Cu3Rh (Pm-3m)

Cu3Rh was derived from Rh (Fm-3m) by replacing 75% of the Rh by Cu in an ordered pattern.

How was it computed?
VASP relaxed the cell in PBEsol, with PBE PAW potentials (Cu, Rh_pv), a 500 eV cutoff, Gaussian smearing of 0.1 eV. A copy was also relaxed with the machine-learned potential PET-MAD-S 1.6.

Computing times, on virtual CPUs of a shared server
Method | k-points | One run
PBEsol (VASP) | 9×9×9 | 14 s on 1 CPU
PET-MAD-S 1.6 | n/a | under 1 s on 1 CPU
One run is the wall time to compute the 4-atom cell from scratch, at fixed geometry with those k-points, plus any analysis of its bands, orbitals and charges, which differs between methods.

The plasma energy is the unscreened one, from the bands' slopes on the Fermi surface, which was sampled on a fine grid of its own, and not on the k-mesh. It is not the plasmon's energy, which is shifted by transitions between bands. Among metals that have been measured, Drude fits to optical data mostly come within 10% of such values for simple and noble metals. They are up to about 40% lower for transition metals and their compounds, and lower still for strongly correlated ones. The product ρλ of resistivity and mean free path follows from the Fermi surface alone, which was sampled on a fine grid of its own, and not on the k-mesh. It assumes one mean free path λ for all electrons, and gives neither ρ nor λ by itself. The smaller it is, the less resistivity a thin film's or wire's surfaces add. As a guide to real films it is rough: among metals that have been measured, fits to resistivity against thickness match it for some, and are larger for most, at times tenfold.

Where are the atoms?
{"space_group": "Pm-3m (No. 221)", "abc_angstrom": [3.634, 3.634, 3.634], "angles": [90, 90, 90], "sites": [["Cu", "3d", 0, 0, 0.5], ["Rh", "1b", 0.5, 0.5, 0.5]]}

What does the calculation predict?
Method | Formation energy (eV/atom) | Volume per atom (Å³) | Drude plasma energy (mean over directions), in eV | Resistivity times mean free path, ρλ (mean over directions), in 10⁻¹⁶ Ω m²
PBEsol | 0.056 | 12.00 | 4.94 | 8.41
PET-MAD-S 1.6 | 0.027 | 12.16 | n/a | n/a

It has no band gap in PBEsol, and the states at the Fermi level are mainly Rh d and Cu d.

What is known of its stability?
At 0 K, PBEsol finds no imaginary vibration at the zone centre. In PBEsol it is unstable against its elements.